Relaxed structures: InAlAs2

The amount of Sn in InAlAs2 was varied, by putting it in place of one As atom in cells of 36, 16 and 8 atoms. In each cell the atoms and the lattice relaxed.

InAlAs2 (P-3m1), relaxed in WC (GPAW):
{"group": "P-3m1", "cell": {"a": 3.841, "c": 6.434}, "sites": [["Al", "1b", 0, 0, 0.5], ["As", "2d", "1/3", "2/3", 0.2774], ["In", "1a", 0, 0, 0]]}

InAlAs2 (P-3m1), relaxed in r2SCAN+D3(BJ) (VASP):
{"group": "P-3m1", "cell": {"a": 3.84, "c": 6.369}, "sites": [["Al", "1b", 0, 0, 0.5], ["As", "2d", "1/3", "2/3", 0.2775], ["In", "1a", 0, 0, 0]]}

Sn substituting for As in InAlAs2 (P-3m1), 5.56% Sn, relaxed in r2SCAN (VASP):
{"group": "R3m", "cell": {"a": 11.63, "c": 19.418}, "sites": [["Al", "9b", 0.2111, 0.4222, 0.6044], ["Al", "9b", 0.2197, 0.1098, 0.2802], ["Al", "9b", 0.2204, 0.1102, 0.6095], ["As", "3a", 0, 0, 0.3538], ["As", "3a", 0, 0, 0.6823], ["As", "9b", 0.1077, 0.5539, 0.8739], ["As", "9b", 0.1084, 0.2168, 0.5322], ["As", "9b", 0.1086, 0.2172, 0.8738], ["As", "18c", 0.004, 0.3353, 0.6852], ["In", "9b", 0.2161, 0.4323, 0.7847], ["In", "9b", 0.2194, 0.4387, 0.1096], ["In", "9b", 0.2201, 0.1101, 0.7753], ["Sn", "3a", 0, 0, 0.0221]]}

Sn substituting for As in InAlAs2 (P-3m1), 5.56% Sn, relaxed in PBEsol (VASP):
{"group": "R3m", "cell": {"a": 11.551, "c": 19.522}, "sites": [["Al", "9b", 0.2105, 0.421, 0.6044], ["Al", "9b", 0.2199, 0.11, 0.2796], ["Al", "9b", 0.2204, 0.1102, 0.6097], ["As", "3a", 0, 0, 0.353], ["As", "3a", 0, 0, 0.6829], ["As", "9b", 0.1073, 0.2146, 0.5319], ["As", "9b", 0.1079, 0.5539, 0.8731], ["As", "9b", 0.1088, 0.2176, 0.8756], ["As", "18c", 0.0034, 0.3342, 0.6852], ["In", "9b", 0.2158, 0.4315, 0.7843], ["In", "9b", 0.2192, 0.4383, 0.1093], ["In", "9b", 0.2196, 0.1098, 0.7763], ["Sn", "3a", 0, 0, 0.0203]]}

Sn substituting for As in InAlAs2 (P-3m1), 12.5% Sn, relaxed in r2SCAN (VASP):
16
Lattice="-3.9008 0.0062 -6.5907 3.9008 0.0062 -6.5907 3.9008 -6.7129 0.0064" pbc="T T T"
In 1.95 -3.332 -13.032
Al -0.164 -0.082 -10.033
Al 1.95 -3.341 -9.816
As 1.95 -5.58 -8.478
Sn 5.851 -5.633 -8.385
As 0.03 -2.179 -8.432
As 3.871 -2.179 -8.432
In 1.95 -3.412 -6.578
In -3.758 -0.005 -6.576
In -0.143 -0.005 -6.576
As 1.95 -1.146 -4.868
As -1.95 -1.132 -4.768
As 0.056 -4.467 -4.637
As 3.845 -4.467 -4.637
Al 0.164 -0.088 -3.443
Al 1.95 -3.123 -3.314

Sn substituting for As in InAlAs2 (P-3m1), 12.5% Sn, relaxed in PBEsol (VASP):
16
Lattice="-3.8814 -0.005 -6.5603 3.8814 -0.005 -6.5603 3.8814 -6.6945 -0.0051" pbc="T T T"
In 1.941 -3.322 -12.993
Al -0.18 -0.133 -9.985
Al 1.941 -3.335 -9.774
As 1.941 -5.585 -8.454
Sn 5.822 -5.608 -8.454
As 0.016 -2.202 -8.356
As 3.866 -2.202 -8.356
In 0.146 -6.686 -6.56
In 3.736 -6.686 -6.56
In 1.941 -3.451 -6.536
As 1.941 -1.143 -4.917
As -1.941 -1.127 -4.684
As 0.043 -4.471 -4.602
As 3.838 -4.471 -4.602
Al 0.18 -0.128 -3.424
Al 1.941 -3.092 -3.31

Sn substituting for As in InAlAs2 (P-3m1), 25% Sn, relaxed in r2SCAN (VASP):
8
Lattice="3.851 0 0 -1.9255 3.3351 0 0 0 13.893" pbc="T T T"
As 0 2.223 1.811
Al 0 0 2.997
Sn 1.926 1.112 5.096
In 0 0 7.364
As 0 2.223 9.084
Al 0 0 10.529
As 1.926 1.112 11.949
In 0 0 13.688

Sn substituting for As in InAlAs2 (P-3m1), 25% Sn, relaxed in PBEsol (VASP):
8
Lattice="3.821 0 0 -1.9105 3.309 0 0 0 13.8783" pbc="T T T"
As 0 2.206 1.802
Al 0 0 3.028
Sn 1.91 1.103 5.076
In 0 0 7.322
As 0 2.206 9.062
Al 0 0 10.515
As 1.91 1.103 11.938
In 0 0 13.709

Sn substituting for As in InAlAs2 (P-3m1), 25% Sn, relaxed in WC (GPAW):
8
Lattice="3.8226 0 0 -1.9113 3.3104 0 0 0 13.8701" pbc="T T T"
As 0 2.207 1.801
Al 0 0 3.029
Sn 1.911 1.103 5.078
In 0 0 7.314
As 0 2.207 9.049
Al 0 0 10.508
As 1.911 1.103 11.934
In 0 0 13.703

Sn substituting for As in InAlAs2 (P-3m1), 25% Sn, relaxed in r2SCAN+D3(BJ) (VASP):
8
Lattice="3.824 0 0 -1.912 3.3117 0 0 0 13.8008" pbc="T T T"
As 0 2.208 1.79
Al 0 0 2.991
Sn 1.912 1.104 5.058
In 0 0 7.301
As 0 2.208 9.018
Al 0 0 10.459
As 1.912 1.104 11.876
In 0 0 13.61
